Computed properties of NbMo2Ni (R-3m)

The starting structure is that of Mo (Fm-3m), with 1/4 of the Mo replaced by Ni and 1/4 of the Mo replaced by Nb in one ordered arrangement.

How was it computed?
Our DFT code relaxed the cell in r2SCAN, with our DFT code's soft PAW datasets, plane waves to 500 eV, Gaussian smearing of 0.1 eV. That geometry also served for the hybrid HSE06 (our DFT code). A copy was also relaxed with PBEsol (our DFT code).

Computing times, on virtual CPUs of a shared AMD EPYC server
Method | k-points | One run
r2SCAN (our DFT code) | 16×16×16 | 88 s on 1 CPU
r2SCAN (VASP) | 16×16×16 | not given
PBEsol (our DFT code) | 16×16×16 | 65 s on 1 CPU
r2SCAN-L (VASP) | 16×16×16 | not given
r2SCAN+rVV10 (our DFT code) | 16×16×16 | 49 s on 1 CPU
HSE06 (our DFT code) | 13×13×13 | 54 s on 12 CPUs
HSEsol (our DFT code) | 13×13×13 | 38 s on 12 CPUs
RPA@r2SCAN (VASP) | n/a | not given
PBEsol+DMFT (w2dynamics) | 14×14×14 | not given
One run is the wall time to compute the 4-atom cell from scratch, at fixed geometry with those k-points, plus any analysis of its bands, orbitals and charges, which differs between methods. The RPA's time for a cell covers about twenty starts of its program, on the primitive cell and several k-meshes, which count as one run. DMFT's k-points and times are for primitive cells, which can have fewer atoms, and one run covers its bands and all the iterations of its loop.

A machine-learned potential finds that this structure, once disturbed, distorts and gains at least 286 meV per atom. The properties listed below are for a state with no moment on Ni. The Fermi velocity is from interpolated bands, which at times puts it 10 to 20% too low. HSE06 tends to make a metal's bands too wide and its moments too large, so a GGA is often nearer to measurement. The density of states is a broadened average over interpolated bands, and can be 20% or more from the value at the Fermi level itself.

Where are the atoms?
data_NbMo2Ni
_symmetry_space_group_name_H-M 'R-3m'
_symmetry_Int_Tables_number 166
_cell_length_a 2.735
_cell_length_b 2.735
_cell_length_c 28.163
_cell_angle_alpha 90
_cell_angle_beta 90
_cell_angle_gamma 120
loop_
_atom_site_label
_atom_site_fract_x
_atom_site_fract_y
_atom_site_fract_z
Ni1 0 0 0
Nb1 0 0 0.5
Mo1 0 0 0.2582

What does the calculation predict?
Formation energy (eV/atom): r2SCAN gives 0.332, PBEsol gives 0.284
Volume per atom (Å³): r2SCAN gives 15.20, PBEsol gives 14.90
Density of states at E_F (states/eV per atom): r2SCAN gives 0.93, HSE06 gives 0.68, PBEsol gives 0.95
Highest phonon at Γ (cm⁻¹): PBEsol gives 252
Mean Fermi velocity (10⁵ m/s): r2SCAN gives 4.1, HSE06 gives 5.2, PBEsol gives 4.1

It has no band gap in r2SCAN, and the states at the Fermi level are mainly Mo d and Ni d. It has none in HSE06 or HSEsol either. Dynamical mean-field theory (PBEsol+DMFT in w2dynamics; U = 3.2 eV and J = 0.53 eV on Mo d; U = 3 eV and J = 0.48 eV on Nb d; U = 8.5 eV and J = 0.93 eV on Ni d) describes the paramagnet at 600 K. Such results depend on U and J. The paramagnet is a Fermi liquid. It has a mass enhancement of 1.2 and no large unscreened d moment.

What is known of its stability?
At 0 K, PBEsol finds it unstable, with imaginary vibration at the zone centre (down to 36i cm⁻¹). In r2SCAN it is unstable against its elements. The RPA's numerical error is about 5 meV per atom in a crystal with a clear gap and 15 in one without, or at times three times that, so it doesn't resolve smaller differences. Its formation energies count from magnetic elements whose own energies can be 0.1 to 0.2 eV per atom off. In RPA@r2SCAN (VASP), at the r2SCAN geometry, this crystal's formation energy from the elements is 0.321 eV/atom.